Cubic Ca2Pd6B from first principles

This crystal was modelled from Mg2Pt6B (Fm-3m) by replacing Pt by Pd, then replacing Mg by Ca.

The geometry is from PBEsol (VASP, 520 eV cutoff) under symmetry constraints. Values from the machine-learned potential PET-MAD-S 1.6 and mBEEF (VASP) follow a separate relaxation.

Computing times, on virtual CPUs of a shared Intel Xeon server
Method | k-points | One run
PBEsol (VASP) | 7×7×7 | 2 min on 1 CPU
mBEEF (VASP) | 7×7×7 | 6.1 min on 2 CPUs
HSE06 (VASP) | 6×6×6 | 10 min on 16 CPUs
HSE03 (VASP) | 6×6×6 | 12 min on 16 CPUs
PET-MAD-S 1.6 | n/a | under 1 s on 1 CPU
One run is the wall time to compute the 9-atom cell from scratch, at fixed geometry with those k-points, plus any analysis of its bands, orbitals and charges, which differs between methods. HSE06 (VASP) takes its exact exchange from every second k-point along each axis. HSE03 (VASP) takes its exact exchange from every second k-point along each axis.

mBEEF is a meta-GGA that was fitted to molecules, solids and adsorption together. The density of states is a broadened average over interpolated bands, and can be 20% or more from the value at the Fermi level itself.

The crystal is cubic (Fm-3m). Its primitive cell in POSCAR format:
Ca2Pd6B
1.0
2.9126 4.119 -2.9126
2.9126 4.119 2.9126
5.8252 0 0
B Ca Pd
1 2 6
Direct
0 0 0
0.25 0.25 0.25
0.75 0.75 0.75
0.7438 0.2562 0.2562
0.2562 0.7438 0.7438
0.2562 0.7438 0.2562
0.7438 0.2562 0.7438
0.2562 0.2562 0.7438
0.7438 0.7438 0.2562

Formation energy (eV/atom): PBEsol gives −0.673, PET-MAD-S 1.6 gives −0.687, mBEEF gives −0.711
Volume per atom (Å³): PBEsol gives 15.53, PET-MAD-S 1.6 gives 16.08, mBEEF gives 16.00
Bulk modulus (GPa): PBEsol gives 133, PET-MAD-S 1.6 gives 112
Density of states at E_F (states/eV per atom): PBEsol gives 0.20, mBEEF gives 0.20
Shear modulus (GPa): PBEsol gives 53, PET-MAD-S 1.6 gives 42
Debye temperature from elasticity (K): PBEsol gives 331, PET-MAD-S 1.6 gives 298
Highest phonon at Γ (cm⁻¹): PBEsol gives 523, PET-MAD-S 1.6 gives 507

It has no band gap in PBEsol, and the states at the Fermi level are mainly Pd d and Pd p. It has none in HSE06 or HSE03 either.

At 0 K, PBEsol finds no imaginary vibration at the zone centre.